Crystal record: Cs2RbGe3I9 (P-3m1)

This crystal was derived from CsSnI3 (Pm-3m) by replacing 33.3% of the Cs by Rb in an ordered pattern, then replacing Sn by Ge.

We optimised the atoms and lattice with plane-wave PBE in our DFT code, keeping the symmetry. We then ran the hybrid HSE06@PBE (GPAW) on the result. For comparison we relaxed it with the machine-learned potential PET-OMAD-S.

Computing times, on virtual CPUs of a shared Intel Xeon (Granite Rapids) server
Method | k-points | One run
PBE (our DFT code) | 3×3×2 | 2.4 min on 1 CPU
r2SCAN (our DFT code) | 3×3×2 | 70 s on 2 CPUs
HSE06@PBE (GPAW) | 2×2×1 | not given
PET-OMAD-S | n/a | under 1 s on 1 CPU
One run is the wall time to compute the 15-atom cell from scratch, at fixed geometry with those k-points, plus any analysis of its bands, orbitals and charges, which differs between methods.

A machine-learned potential finds that this structure, once disturbed, distorts and gains at least 22 meV per atom. Spin-orbit coupling is left out of the properties listed below, though the crystal holds I. The formation energy's elemental references include the I2 molecule.

Method | Band gap (eV) | Formation energy (eV/atom) | Volume per atom (Å³) | Bulk modulus (GPa)
PBE | 0.62 | −0.939 | 42.89 | 18
HSE06@PBE | 1.01 | n/a | n/a | n/a
PET-OMAD-S | n/a | −0.960 | 39.52 | 19

In PBE the gap is direct; the valence edge is mainly I p and Ge s; the conduction edge is mainly Ge p. Local-orbital LDA in the program CP2K disagrees on the band gap, giving 0.16 eV.

At 0 K, PBE finds it unstable, with imaginary vibration at the zone centre (down to 88i cm⁻¹).

The crystal is trigonal (P-3m1). Its primitive cell in POSCAR format:
Cs2RbGe3I9
1.0
5.9868 0 5.9868
0 5.9868 5.9868
-5.9837 -5.9837 5.9837
Ge I Rb Cs
3 9 1 2
Direct
0 0 0.9998
0.3333 0.3333 0.3333
0.6667 0.6667 0.6669
0.3333 0.8333 0.8333
0.6651 0.1674 0.165
0.0015 0.4992 0.5017
0.1674 0.1674 0.165
0.4992 0.4992 0.5017
0.8333 0.8333 0.8333
0.8333 0.3333 0.8333
0.1674 0.6651 0.165
0.4992 0.0015 0.5017
0.3333 0.3333 0.8333
0.6667 0.6667 0.1665
0 0 0.5002